Relaxed structures: CdMgO2

Films of CdMgO2 with (10-10) faces were cut to different thicknesses. Each has the bulk's composition, and bare surfaces. Indices refer to the conventional cell of the ordered crystal (R-3m). The in-plane lattice was held at the bulk's, and all atoms relaxed.

The (10-10) surface of CdMgO2 (R-3m), 3.6 Å film, relaxed in PBEsol (VASP):
16
Lattice="3.1427 0 0 0 15.7001 0 0 0 15.7195" pbc="T T F"
O 0.786 3.106 6.74
Cd 2.357 9.813 6.696
O 0.786 11.407 6.727
Mg 2.357 1.89 6.907
Cd 2.357 5.175 7.028
O 2.357 7.527 7.049
O 2.357 15.544 7.134
Mg 2.357 13.401 7.481
Mg 0.786 7.532 8.238
O 0.786 5.39 8.585
Cd 0.786 0.059 8.692
O 0.786 13.406 8.671
Mg 0.786 3.344 8.813
O 2.357 2.127 8.979
O 2.357 9.527 8.993
Cd 0.786 11.121 9.024

The (10-10) surface of CdMgO2 (R-3m), 4.5 Å film, relaxed in PBEsol (VASP):
20
Lattice="3.1427 0 0 0 15.7001 0 0 0 16.6258" pbc="T T F"
Cd 2.357 11.539 5.993
O 2.357 13.611 6.043
O 2.357 9.53 6.511
Cd 0.786 15.029 6.469
Mg 2.357 2.752 7.027
O 2.357 0.905 7.178
O 0.786 3.859 7.413
Mg 0.786 9.788 7.66
O 0.786 11.763 7.903
Cd 2.357 5.233 8.313
Mg 2.357 13.083 8.313
O 0.786 14.404 8.723
Mg 0.786 0.679 8.966
O 0.786 6.608 9.213
O 2.357 9.561 9.447
Mg 2.357 7.715 9.599
O 2.357 0.937 10.115
Cd 0.786 11.138 10.157
O 2.357 12.556 10.583
Cd 2.357 14.628 10.633
